Orthorhombic InGa7Sb8 from first principles

The starting structure is that of GaSb (F-43m), with 1/8 of the Ga replaced by In in one ordered arrangement.

The geometry is from HSE06 (our DFT code, 420 eV cutoff) under symmetry constraints. Values from the machine-learned potential PET-OMat-S and r2SCAN+rVV10 (our DFT code) follow a separate relaxation.

Computing times, on virtual CPUs of a shared AMD EPYC server
Method | k-points | One run
HSE06 (our DFT code) | 4×4×4 | 2 min on 8 CPUs
HSE06 (VASP) | 2×2×2 | not given
r2SCAN (our DFT code) | 4×4×4 | 1.9 min on 2 CPUs
r2SCAN+rVV10 (our DFT code) | 4×4×4 | 55 s on 2 CPUs
TPSSh (VASP) | 2×2×2 | not given
PET-OMat-S | n/a | under 1 s on 1 CPU
One run is the wall time to compute the 16-atom cell from scratch, at fixed geometry with those k-points, plus any analysis of its bands, orbitals and charges, which differs between methods. Semilocal runs correct the energies, forces and stresses of HSE06 (VASP) and TPSSh (VASP) for a coarse k-mesh, and a single run's time leaves them out.

The hardness isn't simulated, but is estimated as 0.151 times the shear modulus, by Teter's empirical rule. In tests on known covalent crystals, that was typically within 20% of the measured hardness, and at times 50% off. It leaves out the hardening of real samples by alloying, dopants and other defects.

The crystal is orthorhombic (Fmm2). Its primitive cell in extended XYZ format, in Å:
16
Lattice="0 8.7542 6.1865 4.3778 0 6.1865 4.3778 8.7542 0" pbc="T T T"
Ga 6.568 15.288 9.28
Ga 4.378 13.074 6.184
Ga 6.566 10.974 9.28
Ga 4.378 8.754 6.191
Ga 2.188 6.534 3.094
Ga 4.378 4.435 6.184
Ga 2.19 2.22 3.094
In 4.378 8.754 0.001
Sb 2.276 8.754 7.808
Sb 4.378 15.197 4.598
Sb 6.567 13.131 7.708
Sb 4.378 10.917 4.632
Sb 6.48 8.754 7.808
Sb 4.378 6.591 4.632
Sb 2.189 4.377 1.522
Sb 4.378 2.311 4.598

Property | Method and value
Formation energy (eV/atom) | HSE06 gives −0.241, PET-OMat-S gives −0.132, r2SCAN+rVV10 gives −0.199
Bulk modulus (GPa) | PET-OMat-S gives 41
Vickers hardness estimate (GPa) | PET-OMat-S gives 3.9
Shear modulus (GPa) | PET-OMat-S gives 26

At 0 K, PBEsol in our DFT code finds no imaginary vibration at the zone centre.